Tetragonal KInCl4 from first principles

This crystal was modelled from KTlCl4 (I41/a) by replacing Tl by In.

Method
We optimised the atoms and lattice with plane-wave r2SCAN in our DFT code, keeping the symmetry. We then ran the hybrid HSE06 (our DFT code) on the result. For comparison we relaxed it with PBEsol (our DFT code) and the machine-learned potential PET-MAD-S 1.6.

Computing times, on virtual CPUs of a shared AMD EPYC server
Method | k-points | One run
r2SCAN (our DFT code) | 4×4×4 | 48 s on 1 CPU
PBEsol (our DFT code) | 4×4×4 | 30 s on 1 CPU
r2SCAN+rVV10 (our DFT code) | 4×4×4 | 24 s on 1 CPU
HSE06 (our DFT code) | 2×2×2 | 48 s on 1 CPU
HSE06+BSE (VASP) | 4×4×4 | not given
PET-MAD-S 1.6 | n/a | under 1 s on 1 CPU
One run is the wall time to compute the 12-atom cell from scratch, at fixed geometry with those k-points, plus any analysis of its bands, orbitals and charges, which differs between methods. The time of a method with +BSE in its name includes its semilocal bands and screening, but not the run whose gap it borrows.

Structure
The crystal is tetragonal (I41/a). Its primitive cell in extended XYZ format, in Å:
12
Lattice="0 -6.8996 0 -6.8996 0 0 3.4498 -3.4498 -7.6054" pbc="T T T"
Cl 1.104 -5.127 -2.511
Cl -4.554 -1.772 -1.292
Cl 1.678 -5.795 -6.313
Cl -1.678 -4.554 -5.095
Cl -1.104 -1.772 -2.511
Cl -2.345 -5.127 -1.292
Cl -1.678 -8.004 -6.313
Cl 1.678 -2.345 -5.095
K -3.45 -6.9 -3.803
K 0 0 0
In 0 -3.45 -3.803
In -3.45 -3.45 0

K has 8 Cl at 3.21 to 3.27 Å; In has 4 Cl at 2.39 Å.

Properties
Band gap (eV): r2SCAN gives 4.16, HSE06 gives 5.00, PBEsol gives 3.48
Formation energy (eV/atom): r2SCAN gives −1.701, PBEsol gives −1.468, PET-MAD-S 1.6 gives −1.712
Volume per atom (Å³): r2SCAN gives 30.17, PBEsol gives 29.61, PET-MAD-S 1.6 gives 30.21
Mean static permittivity: r2SCAN gives 6.6
Bulk modulus (GPa): PBEsol gives 13, PET-MAD-S 1.6 gives 15
Harmonic-mean electron mass (m_e): r2SCAN gives 0.599, PBEsol gives 0.556
Long-wavelength refractive index: r2SCAN gives 1.62, PBEsol gives 1.68

In r2SCAN the gap is direct; the valence edge is mainly Cl p; the conduction edge is mainly In s and Cl p. Excitons were added by the Bethe-Salpeter equation (HSE06+BSE, in VASP), on r2SCAN bands moved rigidly to the gap of HSE06. In tests, such excitons' binding energies lay 10 to 90% above those of published calculations. The ions are held still. In a polar crystal their screening weakens the real binding, at times severalfold if it is well under 1 eV. The equation's k-mesh and limited bands can put its refractive index 5% off, or 10% near the absorption edge. HSE06's gap is often 1 to 3 eV too narrow in a wide-gap crystal, and about 1 eV in a thin film, which puts the excitons too low by as much, and an index up to 15% too high. In HSE06+BSE, the lowest direct exciton's binding energy is 1.53 eV, the lowest bright exciton's energy is 3.49 eV and the mean refractive index at 589 nm is 1.78. The binding energy counts from the smallest direct gap, and that exciton is dark or weak.

Stability
At 0 K, r2SCAN finds no imaginary vibration at the zone centre.